Relaxed structures: K3Bi

In K3Bi, one Bi atom in 6 was replaced by As, Se or Sn. All runs used one cell of 24 atoms, in which the atoms and the lattice relaxed.

K3Bi (P63/mmc), relaxed in r2SCAN (our DFT code):
{"group": "P6_3/mmc", "cell": {"a": 6.174, "c": 10.958}, "sites": [["Bi", "2c", "1/3", "2/3", 0.25], ["K", "2b", 0, 0, 0.25], ["K", "4f", "1/3", "2/3", 0.5822]]}

K3Bi (P63/mmc), relaxed in vdW-DF3-opt1 (Quantum ESPRESSO):
{"group": "P6_3/mmc", "cell": {"a": 6.069, "c": 10.763}, "sites": [["Bi", "2c", "1/3", "2/3", 0.25], ["K", "2b", 0, 0, 0.25], ["K", "4f", "1/3", "2/3", 0.5822]]}

K3Bi (P63/mmc), relaxed in CAM-B3LYP (our DFT code):
{"group": "P6_3/mmc", "cell": {"a": 6.143, "c": 10.91}, "sites": [["Bi", "2d", "1/3", "2/3", 0.75], ["K", "2b", 0, 0, 0.25], ["K", "4f", "1/3", "2/3", 0.0824]]}

As substituting for Bi in K3Bi (P63/mmc), 1 in 6, relaxed in r2SCAN (our DFT code):
{"group": "P-62m", "cell": {"a": 10.593, "c": 10.847}, "sites": [["As", "1b", 0, 0, 0.5], ["Bi", "2d", "1/3", "2/3", 0.5], ["Bi", "3f", 0, 0.3341, 0], ["K", "2e", 0, 0, 0.1799], ["K", "3f", 0, 0.669, 0], ["K", "3g", 0, 0.6823, 0.5], ["K", "4h", "1/3", "2/3", 0.1668], ["K", "6i", 0, 0.3356, 0.3341]]}

As substituting for Bi in K3Bi (P63/mmc), 1 in 6, relaxed in PBEsol (our DFT code):
{"group": "P-62m", "cell": {"a": 10.505, "c": 10.767}, "sites": [["As", "1a", 0, 0, 0], ["Bi", "2c", "1/3", "2/3", 0], ["Bi", "3g", 0, 0.3345, 0.5], ["K", "2e", 0, 0, 0.3191], ["K", "3f", 0, 0.6826, 0], ["K", "3g", 0, 0.6694, 0.5], ["K", "4h", "1/3", "2/3", 0.3325], ["K", "6i", 0, 0.3367, 0.167]]}

As substituting for Bi in K3Bi (P63/mmc), 1 in 6, relaxed in CAM-B3LYP (our DFT code):
{"group": "P-62m", "cell": {"a": 10.544, "c": 10.802}, "sites": [["As", "1a", 0, 0, 0], ["Bi", "2c", "1/3", "2/3", 0], ["Bi", "3g", 0, 0.3342, 0.5], ["K", "2e", 0, 0, 0.3204], ["K", "3f", 0, 0.6824, 0], ["K", "3g", 0, 0.6692, 0.5], ["K", "4h", "1/3", "2/3", 0.3335], ["K", "6i", 0, 0.3365, 0.1659]]}

As substituting for Bi in K3Bi (P63/mmc), 1 in 6, relaxed in HSE06 (our DFT code):
{"group": "P-62m", "cell": {"a": 10.621, "c": 10.886}, "sites": [["As", "1b", 0, 0, 0.5], ["Bi", "2d", "1/3", "2/3", 0.5], ["Bi", "3f", 0, 0.3344, 0], ["K", "2e", 0, 0, 0.1808], ["K", "3f", 0, 0.6694, 0], ["K", "3g", 0, 0.6826, 0.5], ["K", "4h", "1/3", "2/3", 0.1673], ["K", "6i", 0, 0.3366, 0.3333]]}

Se substituting for Bi in K3Bi (P63/mmc), 1 in 6, relaxed in r2SCAN (our DFT code):
{"group": "P-62m", "cell": {"a": 10.645, "c": 10.946}, "sites": [["Bi", "2c", "1/3", "2/3", 0], ["Bi", "3g", 0, 0.3331, 0.5], ["K", "2e", 0, 0, 0.3193], ["K", "3f", 0, 0.6897, 0], ["K", "3g", 0, 0.6694, 0.5], ["K", "4h", "1/3", "2/3", 0.3354], ["K", "6i", 0, 0.3546, 0.1714], ["Se", "1a", 0, 0, 0]]}

Se substituting for Bi in K3Bi (P63/mmc), 1 in 6, relaxed in PBEsol (our DFT code):
{"group": "P-62m", "cell": {"a": 10.553, "c": 10.851}, "sites": [["Bi", "2c", "1/3", "2/3", 0], ["Bi", "3g", 0, 0.3332, 0.5], ["K", "2e", 0, 0, 0.3183], ["K", "3f", 0, 0.69, 0], ["K", "3g", 0, 0.6695, 0.5], ["K", "4h", "1/3", "2/3", 0.3348], ["K", "6i", 0, 0.3548, 0.1719], ["Se", "1a", 0, 0, 0]]}

Se substituting for Bi in K3Bi (P63/mmc), 1 in 6, relaxed in vdW-DF3-opt1 (Quantum ESPRESSO):
{"group": "P-62m", "cell": {"a": 10.454, "c": 10.736}, "sites": [["Bi", "2d", "1/3", "2/3", 0.5], ["Bi", "3f", 0, 0.6677, 0], ["K", "2e", 0, 0, 0.18], ["K", "3f", 0, 0.3317, 0], ["K", "3g", 0, 0.3121, 0.5], ["K", "4h", "1/3", "2/3", 0.1653], ["K", "6i", 0, 0.6489, 0.3292], ["Se", "1b", 0, 0, 0.5]]}

Se substituting for Bi in K3Bi (P63/mmc), 1 in 6, relaxed in HSE06 (our DFT code):
{"group": "P-62m", "cell": {"a": 10.681, "c": 10.988}, "sites": [["Bi", "2d", "1/3", "2/3", 0.5], ["Bi", "3f", 0, 0.333, 0], ["K", "2e", 0, 0, 0.1815], ["K", "3f", 0, 0.6697, 0], ["K", "3g", 0, 0.6907, 0.5], ["K", "4h", "1/3", "2/3", 0.1648], ["K", "6i", 0, 0.3564, 0.3278], ["Se", "1b", 0, 0, 0.5]]}

Sn substituting for Bi in K3Bi (P63/mmc), 1 in 6, spin-polarized, relaxed in r2SCAN (our DFT code):
{"group": "P-62m", "cell": {"a": 10.702, "c": 11.058}, "sites": [["Bi", "2d", "1/3", "2/3", 0.5], ["Bi", "3f", 0, 0.3353, 0], ["K", "2e", 0, 0, 0.1652], ["K", "3f", 0, 0.668, 0], ["K", "3g", 0, 0.6664, 0.5], ["K", "4h", "1/3", "2/3", 0.1667], ["K", "6i", 0, 0.3362, 0.3289], ["Sn", "1b", 0, 0, 0.5]]}

Sn substituting for Bi in K3Bi (P63/mmc), 1 in 6, spin-polarized, relaxed in PBEsol (our DFT code):
{"group": "P-62m", "cell": {"a": 10.605, "c": 10.972}, "sites": [["Bi", "2c", "1/3", "2/3", 0], ["Bi", "3g", 0, 0.3355, 0.5], ["K", "2e", 0, 0, 0.3333], ["K", "3f", 0, 0.6667, 0], ["K", "3g", 0, 0.6682, 0.5], ["K", "4h", "1/3", "2/3", 0.3327], ["K", "6i", 0, 0.3361, 0.172], ["Sn", "1a", 0, 0, 0]]}

Sn substituting for Bi in K3Bi (P63/mmc), 1 in 6, spin-polarized, relaxed in CAM-B3LYP (our DFT code):
{"group": "P-62m", "cell": {"a": 10.654, "c": 10.994}, "sites": [["Bi", "2c", "1/3", "2/3", 0], ["Bi", "3g", 0, 0.3354, 0.5], ["K", "2e", 0, 0, 0.3342], ["K", "3f", 0, 0.6657, 0], ["K", "3g", 0, 0.6681, 0.5], ["K", "4h", "1/3", "2/3", 0.3334], ["K", "6i", 0, 0.3366, 0.1704], ["Sn", "1a", 0, 0, 0]]}

Sn substituting for Bi in K3Bi (P63/mmc), 1 in 6, spin-polarized, relaxed in HSE06 (our DFT code):
{"group": "P-62m", "cell": {"a": 10.742, "c": 11.097}, "sites": [["Bi", "2d", "1/3", "2/3", 0.5], ["Bi", "3f", 0, 0.3353, 0], ["K", "2e", 0, 0, 0.1662], ["K", "3f", 0, 0.668, 0], ["K", "3g", 0, 0.6655, 0.5], ["K", "4h", "1/3", "2/3", 0.1673], ["K", "6i", 0, 0.3369, 0.328], ["Sn", "1b", 0, 0, 0.5]]}
